Hexagonal Co2B3 from first principles

This crystal was modelled from Ru2B3 (P63/mmc) by replacing Ru by Co.

Method
Structure relaxed by r2SCAN in our DFT code. Relaxed separately: the hybrid HSE06 (our DFT code) and PBEsol (GPAW).

Computing times, on virtual CPUs of a shared AMD EPYC server
Method | k-points | One run
r2SCAN (our DFT code) | 12×12×2 | 24 s on 1 CPU
r2SCAN (GPAW) | 12×12×2 | not given
PBEsol (GPAW) | 12×12×2 | not given
TASK (VASP) | 12×12×2 | not given
TPSS (VASP) | 12×12×2 | not given
HSE06 (our DFT code) | 11×11×2 | 47 s on 2 CPUs
HISS (our DFT code) | 11×11×2 | 46 s on 2 CPUs
RPA@r2SCAN (VASP) | n/a | not given
PBEsol+DMFT (w2dynamics) | 22×22×6 | not given
One run is the wall time to compute the 10-atom cell from scratch, at fixed geometry with those k-points, plus any analysis of its bands, orbitals and charges, which differs between methods. The RPA's time for a cell covers about twenty starts of its program, on the primitive cell and several k-meshes, which count as one run. DMFT's k-points and times are for primitive cells, which can have fewer atoms, and one run covers its bands and all the iterations of its loop.

The properties listed below are for a state with no moment on Co. HSE06 tends to make a metal's bands too wide and its moments too large, so a GGA is often nearer to measurement. The density of states is a broadened average over interpolated bands, and can be 20% or more from the value at the Fermi level itself.

Structure
The crystal is hexagonal (P63/mmc). Its primitive cell in fractional coordinates:
a, b, c = 2.856, 2.856, 11.235 Å; α, β, γ = 90°, 90°, 120°
B 0.3333 0.6667 0.25
B 0.6667 0.3333 0.75
B 0.3333 0.6667 0.0362
B 0.6667 0.3333 0.9638
B 0.6667 0.3333 0.5362
B 0.3333 0.6667 0.4638
Co 0.3333 0.6667 0.642
Co 0.6667 0.3333 0.358
Co 0.6667 0.3333 0.142
Co 0.3333 0.6667 0.858

Stability
At 0 K, the hybrid HISS in our DFT code finds it unstable against strain. The RPA's numerical error is about 5 meV per atom in a crystal with a clear gap and 15 in one without, or at times three times that, so it doesn't resolve smaller differences. Its formation energies count from magnetic elements whose own energies can be 0.1 to 0.2 eV per atom off. In RPA@r2SCAN (VASP), at the r2SCAN geometry, this crystal's formation energy from the elements is 0.015 eV/atom.

Properties
Formation energy (eV/atom): r2SCAN gives −0.048, HSE06 gives 0.160, PBEsol gives −0.188
Volume per atom (Å³): r2SCAN gives 7.94, HSE06 gives 7.76, PBEsol gives 7.90
Density of states at E_F (states/eV per atom): r2SCAN gives 0.44, HSE06 gives 0.35, PBEsol gives 0.49
Highest phonon at Γ (cm⁻¹): HSE06 gives 734

It has no band gap in r2SCAN, and the states at the Fermi level are mainly Co d. It has none in HSE06 or HISS either. Dynamical mean-field theory (PBEsol+DMFT in w2dynamics; U = 7.3 eV and J = 0.88 eV on Co d) describes the paramagnet at 600 K. Such results depend on U and J. The paramagnet is a Fermi liquid. It has a mass enhancement of 1.2 and no large unscreened d moment.